Computed properties of Y4Ru4Ga (C2/m)

Y4Ru4Ga was modelled from Y4Co4Ga (C2/m) by replacing Co by Ru.

How was it computed?
The DFT code relaxed the cell in r2SCAN, with the DFT code's soft PAW datasets, plane waves to 500 eV, Gaussian smearing of 0.1 eV. A copy was also relaxed with the hybrid HSE06 and PBEsol.

Computing times, on virtual CPUs of a shared AMD EPYC server
Method | k-points | One run
r2SCAN | 8×8×4 | 1.9 min on 1 CPU
PBEsol | 8×8×4 | 60 s on 1 CPU
r2SCAN+rVV10 | 8×8×4 | 62 s on 1 CPU
HSE06 | 8×8×4 | 81 s on 8 CPUs
One run is the wall time to compute the 9-atom cell from scratch, at fixed geometry with those k-points, plus any analysis of its bands, orbitals and charges, which differs between methods.

HSE06 tends to make a metal's bands too wide and its moments too large, so a GGA is often nearer to measurement. The density of states is a broadened average over interpolated bands, and can be 20% or more from the value at the Fermi level itself.

Where are the atoms?
The crystal is monoclinic (C2/m). Its primitive cell in JSON:
{"lattice_angstrom": [[5.1042, -2.1532, -0.1212], [5.1042, 2.1532, -0.1212], [-2.8707, 0.0, 8.8029]], "species": ["Ru", "Ru", "Ru", "Ru", "Ga", "Y", "Y", "Y", "Y"], "fractional": [[0.4158, 0.4158, 0.3749], [0.5842, 0.5842, 0.6251], [0.464, 0.464, 0.1381], [0.536, 0.536, 0.8619], [0.0, 0.0, 0.0], [0.1136, 0.1136, 0.3843], [0.8864, 0.8864, 0.6157], [0.2421, 0.2421, 0.8382], [0.7579, 0.7579, 0.1618]]}

What is known of its stability?
At 0 K, PBEsol finds no imaginary vibration at the zone centre.

What does the calculation predict?
Property | Method and value
Formation energy (eV/atom) | r2SCAN gives −0.420, HSE06 gives −0.473, PBEsol gives −0.338
Volume per atom (Å³) | r2SCAN gives 21.33, HSE06 gives 21.31, PBEsol gives 20.62
Bulk modulus (GPa) | r2SCAN gives 99, PBEsol gives 98
Density of states at E_F (states/eV per atom) | r2SCAN gives 0.73, HSE06 gives 0.52, PBEsol gives 0.88

It has no band gap in r2SCAN, and the states at the Fermi level are mainly Ru d and Y d. It has none in HSE06 either.